Relaxed structures: TeSe

The crystal structure of TeSe was changed from C2 to zinc blende or wurtzite. The composition was held, and the atoms and the lattice relaxed within each structure's symmetry.

TeSe (P63mc), unstable to distortion according to a learned potential, relaxed in PBEsol (GPAW):
{"group": "P6_3mc", "cell": {"a": 4.571, "c": 9.391}, "sites": [["Se", "2b", "1/3", "2/3", 0.4014], ["Te", "2b", "1/3", "2/3", 0.9746]]}
